Computed properties of Lu4Si3GeS4 (I-42m)

This crystal was modelled from YGeS (P4/nmm) by replacing Y by Lu, then replacing 75% of the Ge by Si in an ordered pattern.

Method
We optimised the atoms and lattice with plane-wave r2SCAN in our DFT code, keeping the symmetry. We then ran optB86b-vdW (VASP) on the result. For comparison we relaxed it with PBEsol (our DFT code) and the machine-learned potential MACE-MPA-0.

Computing times, on virtual CPUs of a shared Intel Xeon server
Method | k-points | One run
r2SCAN (our DFT code) | 6×6×6 | 2.8 min on 1 CPU
PBEsol (our DFT code) | 6×6×6 | 79 s on 1 CPU
optB86b-vdW (VASP) | 6×6×6 | not given
r2SCAN+SOC (our DFT code) | 6×6×6 | 4.5 min on 2 CPUs
MACE-MPA-0 | n/a | under 1 s on 1 CPU
One run is the wall time to compute the 12-atom cell from scratch, at fixed geometry with those k-points, plus any analysis of its bands, orbitals and charges, which differs between methods.

The formation energy's elemental references include the S8 molecule. The density of states is a broadened average over interpolated bands, and can be 20% or more from the value at the Fermi level itself.

Structure
data_Lu4Si3GeS4
_symmetry_space_group_name_H-M 'I-42m'
_symmetry_Int_Tables_number 121
_cell_length_a 5.144
_cell_length_b 5.144
_cell_length_c 17.292
_cell_angle_alpha 90
_cell_angle_beta 90
_cell_angle_gamma 90
loop_
_atom_site_label
_atom_site_fract_x
_atom_site_fract_y
_atom_site_fract_z
S1 0.2495 0.2495 0.3108
Si1 0 0.5 0
Si2 0 0 0
Ge1 0 0 0.5
Lu1 0.249 0.249 0.1454

Properties
Formation energy (eV/atom): r2SCAN gives −1.414, PBEsol gives −1.335, MACE-MPA-0 gives −1.299
Volume per atom (Å³): r2SCAN gives 19.07, PBEsol gives 18.42, MACE-MPA-0 gives 18.77
Bulk modulus (GPa): PBEsol gives 97, MACE-MPA-0 gives 109
Density of states within 0.4 eV of E_F (states/eV per atom): r2SCAN gives 0.24, PBEsol gives 0.29, optB86b-vdW gives 0.28
Shear modulus (GPa): PBEsol gives 63, MACE-MPA-0 gives 64
Debye temperature from elasticity (K): PBEsol gives 365, MACE-MPA-0 gives 371

It has no band gap in r2SCAN, and the states at the Fermi level are mainly Lu d and Si p.

Stability
At 0 K, r2SCAN finds no imaginary vibration at the zone centre.